Relaxed structures: YSc2In2N5

In YSc2In2N5, every In atom was replaced by Al or Ga. Each began in the structure of YSc2In2N5, and the atoms and the lattice relaxed within its symmetry.

YSc2In2N5 (I4/mmm), relaxed in SOGGA11 (VASP):
{"group": "I4/mmm", "cell": {"a": 3.295, "c": 23.278}, "sites": [["In", "4e", 0, 0, 0.3961], ["N", "2b", 0, 0, 0.5], ["N", "4e", 0, 0, 0.1046], ["N", "4e", 0, 0, 0.2965], ["Sc", "4e", 0, 0, 0.2021], ["Y", "2a", 0, 0, 0]]}

YSc2In2N5 (I4/mmm), relaxed in HSE06 (our DFT code):
{"group": "I4/mmm", "cell": {"a": 3.287, "c": 23.145}, "sites": [["In", "4e", 0, 0, 0.3955], ["N", "2b", 0, 0, 0.5], ["N", "4e", 0, 0, 0.1053], ["N", "4e", 0, 0, 0.2963], ["Sc", "4e", 0, 0, 0.2021], ["Y", "2a", 0, 0, 0]]}

YSc2Al2N5 (I4/mmm), unstable to distortion according to a learned potential, relaxed in SOGGA11 (VASP):
{"group": "I4/mmm", "cell": {"a": 3.169, "c": 22.021}, "sites": [["Al", "4e", 0, 0, 0.3964], ["N", "2b", 0, 0, 0.5], ["N", "4e", 0, 0, 0.1036], ["N", "4e", 0, 0, 0.3041], ["Sc", "4e", 0, 0, 0.199], ["Y", "2a", 0, 0, 0]]}

YSc2Al2N5 (I4/mmm), unstable to distortion according to a learned potential, relaxed in HSE06 (our DFT code):
{"group": "I4/mmm", "cell": {"a": 3.169, "c": 22.012}, "sites": [["Al", "4e", 0, 0, 0.3954], ["N", "2b", 0, 0, 0.5], ["N", "4e", 0, 0, 0.1042], ["N", "4e", 0, 0, 0.3033], ["Sc", "4e", 0, 0, 0.199], ["Y", "2a", 0, 0, 0]]}

YSc2Ga2N5 (I4/mmm), unstable to distortion according to a learned potential, relaxed in SOGGA11 (VASP):
{"group": "I4/mmm", "cell": {"a": 3.206, "c": 22.291}, "sites": [["Ga", "4e", 0, 0, 0.3967], ["N", "2b", 0, 0, 0.5], ["N", "4e", 0, 0, 0.1038], ["N", "4e", 0, 0, 0.3017], ["Sc", "4e", 0, 0, 0.1992], ["Y", "2a", 0, 0, 0]]}

YSc2Ga2N5 (I4/mmm), unstable to distortion according to a learned potential, relaxed in HSE06 (our DFT code):
{"group": "I4/mmm", "cell": {"a": 3.205, "c": 22.252}, "sites": [["Ga", "4e", 0, 0, 0.3954], ["N", "2b", 0, 0, 0.5], ["N", "4e", 0, 0, 0.1045], ["N", "4e", 0, 0, 0.3011], ["Sc", "4e", 0, 0, 0.1992], ["Y", "2a", 0, 0, 0]]}

YSc2Ga2N5 (I4/mmm), held on the lattice of YSc2In2N5, relaxed in r2SCAN (our DFT code):
{"group": "I4/mmm", "cell": {"a": 3.296, "c": 23.235}, "sites": [["Ga", "4e", 0, 0, 0.3927], ["N", "2b", 0, 0, 0.5], ["N", "4e", 0, 0, 0.1058], ["N", "4e", 0, 0, 0.3009], ["Sc", "4e", 0, 0, 0.1987], ["Y", "2a", 0, 0, 0]]}

YSc2Ga2N5 (I4/mmm), held on the lattice of YSc2In2N5, relaxed in HSE06 (our DFT code):
{"group": "I4/mmm", "cell": {"a": 3.287, "c": 23.143}, "sites": [["Ga", "4e", 0, 0, 0.3932], ["N", "2b", 0, 0, 0.5], ["N", "4e", 0, 0, 0.1056], ["N", "4e", 0, 0, 0.3011], ["Sc", "4e", 0, 0, 0.1984], ["Y", "2a", 0, 0, 0]]}
